Computed properties of Ga2Al3As5 (R3m)

The starting structure is that of InGa4Sb5 (R3m), with half of the Ga replaced by Al and In replaced by Al and Sb replaced by As in one ordered arrangement.

The geometry is from PBE (Quantum ESPRESSO, 50 Ry cutoff) under symmetry constraints. Single-point runs followed with rSCAN (VASP) and PBEsol (VASP). Values from the machine-learned potential PET-MAD-S 1.6+D3(BJ) follow a separate relaxation.

Computing times, on virtual CPUs of a shared server
Method | k-points | One run
PBE (Quantum ESPRESSO) | 7×7×7 | 5.3 min on 8 CPUs
PBEsol (VASP) | 7×7×7 | not given
rSCAN (VASP) | 7×7×7 | not given
PET-MAD-S 1.6+D3(BJ) | n/a | under 1 s on 1 CPU
One run is the wall time to compute the 10-atom cell from scratch, at fixed geometry with those k-points, plus any analysis of its bands, orbitals and charges, which differs between methods.

The crystal is trigonal (R3m). Its primitive cell in extended XYZ format, in Å:
10
Lattice="-4.0591 0 0 2.0295 -3.5153 0 2.0295 1.1718 16.5592" pbc="T T T"
Al 0 0 9.933
Al 0 -2.344 6.625
Al -2.03 -1.172 3.32
Ga 0 0 0.002
Ga 2.03 -1.172 13.242
As 0 -2.344 14.075
As 2.03 -1.172 10.75
As 0 0 7.449
As 0 -2.344 4.141
As -2.03 -1.172 0.839

Al has 4 As at 2.48 Å; Ga has 4 As at 2.49 Å.

At 0 K, PET-MAD-S 1.6+D3(BJ) finds no imaginary vibration in a supercell of 40 atoms.

Property | Method and value
Band gap (eV) | PBE gives 0.86, rSCAN gives 1.29, PBEsol gives 0.80
Formation energy (eV/atom) | PBE gives −0.431, PET-MAD-S 1.6+D3(BJ) gives −0.537
Volume per atom (Å³) | PBE gives 23.63, PET-MAD-S 1.6+D3(BJ) gives 22.52
Bulk modulus (GPa) | PET-MAD-S 1.6+D3(BJ) gives 69
Harmonic-mean electron mass (m_e) | PBEsol gives 0.056
Harmonic-mean hole mass (m_e) | PBEsol gives 0.14

In PBE the gap is direct; the valence edge is mainly As p; the conduction edge is mainly Ga s and As s.